Relaxed structures: TiSe

The outermost plane of Se on both faces of a (11-20) film of TiSe was replaced by S or Te. The film has 20 atoms in its cell. They relaxed, at the in-plane lattice that an earlier step gave it.

A (11-20) film of TiSe, about 8 Å thick, relaxed in PBEsol (our DFT code):
20
Lattice="6.7552 0 0 0 5.815 0 0 0 19.7136" pbc="T T F"
Se 5.066 1.075 6.318
Se 1.689 4.74 6.318
Ti 0 2.908 6.889
Ti 3.378 2.908 6.889
Ti 0 0 8.142
Ti 3.378 0 8.142
Se 1.689 1.86 8.232
Se 5.066 3.955 8.232
Se 5.066 0.965 9.857
Ti 0 2.908 9.857
Ti 3.378 2.908 9.857
Se 1.689 4.85 9.857
Se 1.689 1.86 11.482
Se 5.066 3.955 11.482
Ti 0 0 11.572
Ti 3.378 0 11.572
Ti 0 2.908 12.825
Ti 3.378 2.908 12.825
Se 5.066 1.075 13.396
Se 1.689 4.74 13.396

A (11-20) film of TiSe, about 8 Å thick, relaxed in r2SCAN (VASP):
20
Lattice="6.7552 0 0 0 5.815 0 0 0 19.7136" pbc="T T F"
Se 5.066 1.081 6.189
Se 1.689 4.734 6.189
Ti 0 2.908 6.828
Ti 3.378 2.908 6.828
Ti 0 0 8.064
Ti 3.378 0 8.064
Se 1.689 1.868 8.193
Se 5.066 3.947 8.193
Se 5.066 0.951 9.857
Ti 0 2.908 9.857
Ti 3.378 2.908 9.857
Se 1.689 4.864 9.857
Se 1.689 1.868 11.521
Se 5.066 3.947 11.521
Ti 0 0 11.65
Ti 3.378 0 11.65
Ti 0 2.908 12.886
Ti 3.378 2.908 12.886
Se 5.066 1.081 13.525
Se 1.689 4.734 13.525

A (11-20) film of TiSe, about 8 Å thick, with S for the outermost Se, relaxed in PBEsol (our DFT code):
20
Lattice="6.7552 0 0 0 5.815 0 0 0 20.0782" pbc="T T F"
S 5.066 1.153 6.692
S 1.689 4.662 6.692
Ti 0 2.908 7.062
Ti 3.378 2.908 7.062
Ti 0 0 8.253
Ti 3.378 0 8.253
Se 1.689 1.86 8.412
Se 5.066 3.955 8.412
Se 5.066 0.961 10.039
Ti 0 2.908 10.039
Ti 3.378 2.908 10.039
Se 1.689 4.854 10.039
Se 1.689 1.86 11.667
Se 5.066 3.955 11.667
Ti 0 0 11.825
Ti 3.378 0 11.825
Ti 0 2.908 13.016
Ti 3.378 2.908 13.016
S 5.066 1.153 13.386
S 1.689 4.662 13.386

A (11-20) film of TiSe, about 8 Å thick, with S for the outermost Se, relaxed in r2SCAN (VASP):
20
Lattice="6.7552 0 0 0 5.815 0 0 0 20.0782" pbc="T T F"
S 5.066 1.147 6.567
S 1.689 4.668 6.567
Ti 0 2.908 6.999
Ti 3.378 2.908 6.999
Ti 0 0 8.169
Ti 3.378 0 8.169
Se 1.689 1.869 8.372
Se 5.066 3.946 8.372
Se 5.066 0.949 10.039
Ti 0 2.908 10.039
Ti 3.378 2.908 10.039
Se 1.689 4.866 10.039
Se 1.689 1.869 11.706
Se 5.066 3.946 11.706
Ti 0 0 11.909
Ti 3.378 0 11.909
Ti 0 2.908 13.079
Ti 3.378 2.908 13.079
S 5.066 1.147 13.511
S 1.689 4.668 13.511

A (11-20) film of TiSe, about 8 Å thick, with Te for the outermost Se, relaxed in PBEsol (our DFT code):
20
Lattice="6.7552 0 0 0 5.815 0 0 0 20.0782" pbc="T T F"
Te 5.066 0.967 6.186
Te 1.689 4.848 6.186
Ti 0 2.908 7.064
Ti 3.378 2.908 7.064
Ti 0 0 8.36
Ti 3.378 0 8.36
Se 1.689 1.864 8.416
Se 5.066 3.951 8.416
Se 5.066 0.971 10.039
Ti 0 2.908 10.039
Ti 3.378 2.908 10.039
Se 1.689 4.844 10.039
Ti 0 0 11.718
Ti 3.378 0 11.718
Se 1.689 1.864 11.662
Se 5.066 3.951 11.662
Ti 0 2.908 13.014
Ti 3.378 2.908 13.014
Te 5.066 0.967 13.893
Te 1.689 4.848 13.893

A (11-20) film of TiSe, about 8 Å thick, with Te for the outermost Se, relaxed in r2SCAN (VASP):
20
Lattice="6.7552 0 0 0 5.815 0 0 0 20.0782" pbc="T T F"
Te 5.066 0.999 6.04
Te 1.689 4.816 6.04
Ti 0 2.908 7.005
Ti 3.378 2.908 7.005
Ti 0 0 8.282
Ti 3.378 0 8.282
Se 1.689 1.867 8.379
Se 5.066 3.948 8.379
Se 5.066 0.957 10.039
Ti 0 2.908 10.039
Ti 3.378 2.908 10.039
Se 1.689 4.858 10.039
Se 1.689 1.867 11.699
Se 5.066 3.948 11.699
Ti 0 0 11.796
Ti 3.378 0 11.796
Ti 0 2.908 13.073
Ti 3.378 2.908 13.073
Te 5.066 0.999 14.039
Te 1.689 4.816 14.039
